Relaxed structures: InGa3P2As2

One point defect at a time was put into InGa3P2As2: Ga vacancy (next to 3 As and 1 P); P-on-As antisite (next to 4 Ga). The perfect cell has 32 atoms. Its lattice was held, and the atoms relaxed.

A neutral Ga vacancy (next to 3 As and 1 P) in InGa3P2As2 (P3m1), 32-atom cell, spin-polarized, relaxed in r2SCAN (VASP):
{"group": "P3m1", "cell": {"a": 7.993, "c": 13.206}, "sites": [["As", "1a", 0, 0, 0.8051], ["As", "1c", "2/3", "1/3", 0.5568], ["As", "3d", 0.0006, 0.5003, 0.8054], ["As", "3d", 0.1601, 0.3201, 0.5538], ["Ga", "1c", "2/3", "1/3", 0.258], ["Ga", "1c", "2/3", "1/3", 0.7429], ["Ga", "3d", 0.0027, 0.5014, 0.495], ["Ga", "3d", 0.1667, 0.3333, 0.2597], ["Ga", "3d", 0.1671, 0.3341, 0.7385], ["In", "1a", 0, 0, 0.0047], ["In", "3d", 0.0002, 0.5001, 0.0055], ["P", "1a", 0, 0, 0.3123], ["P", "1c", "2/3", "1/3", 0.0786], ["P", "3d", 0.1663, 0.3327, 0.0793], ["P", "3d", 0.5002, 0.0004, 0.3149]]}

A neutral Ga vacancy (next to 3 As and 1 P) in InGa3P2As2 (P3m1), 32-atom cell, spin-polarized, relaxed in PBEsol (VASP):
{"group": "P3m1", "cell": {"a": 7.975, "c": 13.167}, "sites": [["As", "1a", 0, 0, 0.8055], ["As", "1c", "2/3", "1/3", 0.5558], ["As", "3d", 0.0015, 0.5007, 0.8045], ["As", "3d", 0.1539, 0.3079, 0.5506], ["Ga", "1c", "2/3", "1/3", 0.2593], ["Ga", "1c", "2/3", "1/3", 0.742], ["Ga", "3d", 0.0055, 0.5027, 0.4957], ["Ga", "3d", 0.1645, 0.329, 0.2615], ["Ga", "3d", 0.1664, 0.3328, 0.7362], ["In", "1a", 0, 0, 0.0047], ["In", "3d", 0.0007, 0.5003, 0.0052], ["P", "1a", 0, 0, 0.3221], ["P", "1c", "2/3", "1/3", 0.0788], ["P", "3d", 0.0001, 0.5, 0.3149], ["P", "3d", 0.1661, 0.3323, 0.0803]]}

A neutral P-on-As antisite (next to 4 Ga) in InGa3P2As2 (P3m1), 32-atom cell, relaxed in r2SCAN (VASP):
{"group": "P3m1", "cell": {"a": 7.993, "c": 13.206}, "sites": [["As", "1b", "1/3", "2/3", 0.8067], ["As", "3d", 0.0002, 0.5001, 0.5567], ["As", "3d", 0.3317, 0.1659, 0.8043], ["Ga", "1a", 0, 0, 0.2567], ["Ga", "1a", 0, 0, 0.7372], ["Ga", "1b", "1/3", "2/3", 0.4933], ["Ga", "3d", 0.0005, 0.5002, 0.7429], ["Ga", "3d", 0.3269, 0.1635, 0.4948], ["Ga", "3d", 0.5002, 0.0004, 0.2575], ["In", "1b", "1/3", "2/3", 0.0066], ["In", "3d", 0.3327, 0.1663, 0.0045], ["P", "1a", 0, 0, 0.0778], ["P", "1a", 0, 0, 0.5558], ["P", "1b", "1/3", "2/3", 0.3135], ["P", "3d", 0.3322, 0.1661, 0.3145], ["P", "3d", 0.5005, 0.001, 0.0781]]}

A neutral P-on-As antisite (next to 4 Ga) in InGa3P2As2 (P3m1), 32-atom cell, relaxed in PBEsol (VASP):
{"group": "P3m1", "cell": {"a": 7.975, "c": 13.167}, "sites": [["As", "1b", "1/3", "2/3", 0.8071], ["As", "3d", 0, 0.5, 0.5566], ["As", "3d", 0.3316, 0.1658, 0.8045], ["Ga", "1a", 0, 0, 0.2567], ["Ga", "1a", 0, 0, 0.737], ["Ga", "1b", "1/3", "2/3", 0.4932], ["Ga", "3d", 0.0005, 0.5003, 0.7431], ["Ga", "3d", 0.3266, 0.1633, 0.4946], ["Ga", "3d", 0.5002, 0.0004, 0.2577], ["In", "1b", "1/3", "2/3", 0.0069], ["In", "3d", 0.3326, 0.1663, 0.0046], ["P", "1a", 0, 0, 0.0778], ["P", "1a", 0, 0, 0.5556], ["P", "1b", "1/3", "2/3", 0.3131], ["P", "3d", 0.3322, 0.1661, 0.3142], ["P", "3d", 0.5006, 0.0012, 0.0782]]}
